Crystal record: Tl2LiAgBr2Cl2 (Pmm2)

Tl2LiAgBr2Cl2 was built from Cs2LiAgBr4 (P4mm) by replacing 50% of the Br by Cl in an ordered pattern, then replacing Cs by Tl.

We optimised the atoms and lattice with plane-wave PBEsol in VASP, keeping the symmetry. We then ran the hybrid HSE06 (VASP) on the result. For comparison we relaxed it with the machine-learned potential PET-OMat-S.

Computing times, on virtual CPUs of a shared AMD EPYC server
Method | k-points | One run
PBEsol (VASP) | 6×5×3 | 2.7 min on 1 CPU
r2SCAN (VASP) | 6×5×3 | 6.4 min on 1 CPU
CAM-B3LYP (VASP) | 3×3×2 | 4.6 min on 4 CPUs
HSE06 (VASP) | 3×3×2 | 4.1 min on 4 CPUs
HSE06+BSE (VASP) | 6×5×3 | 33 min on 16 CPUs
PET-OMat-S | n/a | under 1 s on 1 CPU
One run is the wall time to compute the 8-atom cell from scratch, at fixed geometry with those k-points, plus any analysis of its bands, orbitals and charges, which differs between methods. The time of a method with +BSE in its name includes its semilocal bands and screening, but not the run whose gap it borrows.

Spin-orbit coupling is left out of the properties listed below, though the crystal holds Tl. The formation energy's elemental references include the Br2 molecule. Optical values are for the mean permittivity over polarisations, from direct transitions, broadened by 0.1 eV or more, and lack excitons, local fields and phonons. They have a k-mesh of their own (10×8×6), which can leave them a few per cent off. For HSE06 they come from the transitions of PBEsol, all moved by the difference between the direct gaps, which can jump by a few tenths of an eV where that gap changes its k-point or its bands. The onset of absorption is not the band gap. In tests on known crystals, it was typically 23% too low in PBEsol and 8% too low in r2SCAN, but 9% too high with the hybrid HSE06.

Property | PBEsol | HSE06 | PET-OMat-S
Band gap (eV) | 1.60 | 2.78 | n/a
Formation energy (eV/atom) | −0.986 | n/a | −1.103
Volume per atom (Å³) | 27.04 | n/a | 29.61
Onset of strong absorption (10 per μm), in eV | 3.04 | 4.05 | n/a

In PBEsol the gap is indirect; the valence edge is mainly Ag d and Cl p; the conduction edge is mainly Tl p. CAM-B3LYP typically makes a semiconductor's gap 2.5 eV too wide. The hybrid CAM-B3LYP in the program VASP disagrees on the band gap, giving 5.67 eV. Excitons were added by the Bethe-Salpeter equation (HSE06+BSE, in VASP), on r2SCAN bands moved rigidly to the gap of HSE06. The equation's k-mesh and limited bands can put its refractive index 5% off, or 10% near the absorption edge. HSE06's gap is often 1 to 3 eV too narrow in a wide-gap crystal, and about 1 eV in a thin film, which puts the excitons too low by as much, and an index up to 15% too high. In HSE06+BSE, the mean refractive index at 589 nm is 2.32.

At 0 K, PBEsol finds it unstable, with imaginary vibration at the zone centre (down to 31i cm⁻¹).

data_Tl2LiAgBr2Cl2
_symmetry_space_group_name_H-M 'Pmm2'
_symmetry_Int_Tables_number 25
_cell_length_a 4.114
_cell_length_b 5.293
_cell_length_c 9.935
_cell_angle_alpha 90
_cell_angle_beta 90
_cell_angle_gamma 90
loop_
_atom_site_label
_atom_site_fract_x
_atom_site_fract_y
_atom_site_fract_z
Li1 0 0 0.6186
Br1 0 0 0.3473
Cl1 0.5 0.5 0.0501
Cl2 0.5 0 0.7585
Br2 0 0.5 0.6184
Ag1 0.5 0.5 0.7998
Tl1 0 0 0.0247
Tl2 0.5 0.5 0.3594